Relaxed structures: Ni2SnSb

Films of Ni2SnSb were cut with (010) or (100) faces. Each has the bulk's composition, and bare surfaces. Indices refer to the conventional cell of the ordered crystal (Pbcm). The in-plane lattice was held at the bulk's, and all atoms relaxed.

Ni2SnSb (Pbcm), relaxed in PBEsol:
{"group": "Pbcm", "cell": {"a": 7.884, "b": 6.77, "c": 5.016}, "sites": [["Ni", "4c", 0.119, 0.75, 0], ["Ni", "4c", 0.37, 0.25, 0], ["Sb", "4d", 0.1281, 0.0806, 0.25], ["Sn", "4d", 0.3772, 0.5882, 0.25]]}

The (010) surface of Ni2SnSb (Pbcm), 10.2 Å film, relaxed in r2SCAN:
24
Lattice="5.0482 0 0 0 7.9201 0 0 0 22.0635" pbc="T T F"
Sb 1.262 6.942 6.578
Sn 1.262 2.96 6.686
Ni 0.009 0.93 7.733
Ni 2.515 0.93 7.733
Ni 0.022 5.004 7.702
Ni 2.502 5.004 7.702
Sn 3.786 2.99 8.671
Sb 3.786 6.904 8.717
Sb 1.262 1.011 9.917
Sn 1.262 4.929 9.944
Ni 0 2.939 11.032
Ni 2.524 2.939 11.032
Ni 0 6.962 11.032
Ni 2.524 6.962 11.032
Sb 3.786 1.011 12.146
Sn 3.786 4.929 12.119
Sb 1.262 6.904 13.346
Sn 1.262 2.99 13.393
Ni 2.533 0.93 14.33
Ni 5.039 0.93 14.33
Ni 2.546 5.004 14.362
Ni 5.026 5.004 14.362
Sn 3.786 2.96 15.378
Sb 3.786 6.942 15.485

The (010) surface of Ni2SnSb (Pbcm), 10.2 Å film, relaxed in PBEsol:
24
Lattice="5.0159 0 0 0 7.884 0 0 0 22.0635" pbc="T T F"
Sb 1.254 6.909 6.605
Sn 1.254 2.946 6.712
Ni 0.001 0.927 7.733
Ni 2.507 0.927 7.733
Ni 0.013 4.98 7.7
Ni 2.495 4.98 7.7
Sn 3.762 2.976 8.699
Sb 3.762 6.875 8.74
Sb 1.254 1.005 9.916
Sn 1.254 4.908 9.938
Ni 0 2.926 11.032
Ni 2.508 2.926 11.032
Ni 0 6.929 11.032
Ni 2.508 6.929 11.032
Sb 3.762 1.005 12.147
Sn 3.762 4.908 12.125
Sb 1.254 6.875 13.324
Sn 1.254 2.976 13.364
Ni 2.509 0.927 14.33
Ni 5.015 0.927 14.33
Ni 2.52 4.98 14.363
Ni 5.003 4.98 14.363
Sn 3.762 2.946 15.352
Sb 3.762 6.909 15.458

The (100) surface of Ni2SnSb (Pbcm), 7.9 Å film, relaxed in r2SCAN:
16
Lattice="6.8028 0 0 0 5.0482 0 0 0 18.9475" pbc="T T F"
Sn 0.572 1.262 6.494
Sn 2.83 3.786 6.494
Ni 5.102 0 6.645
Ni 5.102 2.524 6.645
Sb 3.931 1.262 8.43
Sb 6.273 3.786 8.43
Ni 1.701 0 8.562
Ni 1.701 2.524 8.562
Ni 5.102 0 10.385
Ni 5.102 2.524 10.385
Sb 0.529 1.262 10.518
Sb 2.872 3.786 10.518
Ni 1.701 0 12.303
Ni 1.701 2.524 12.303
Sn 3.973 1.262 12.454
Sn 6.231 3.786 12.454

The (100) surface of Ni2SnSb (Pbcm), 7.9 Å film, relaxed in PBEsol:
16
Lattice="6.7696 0 0 0 5.0159 0 0 0 18.9475" pbc="T T F"
Sn 0.568 1.254 6.514
Sn 2.817 3.762 6.514
Ni 5.077 0 6.638
Ni 5.077 2.508 6.638
Sb 3.917 1.254 8.435
Sb 6.237 3.762 8.435
Ni 1.692 0 8.569
Ni 1.692 2.508 8.569
Ni 5.077 0 10.378
Ni 5.077 2.508 10.378
Sb 0.532 1.254 10.513
Sb 2.852 3.762 10.513
Ni 1.692 0 12.31
Ni 1.692 2.508 12.31
Sn 3.953 1.254 12.433
Sn 6.202 3.762 12.433
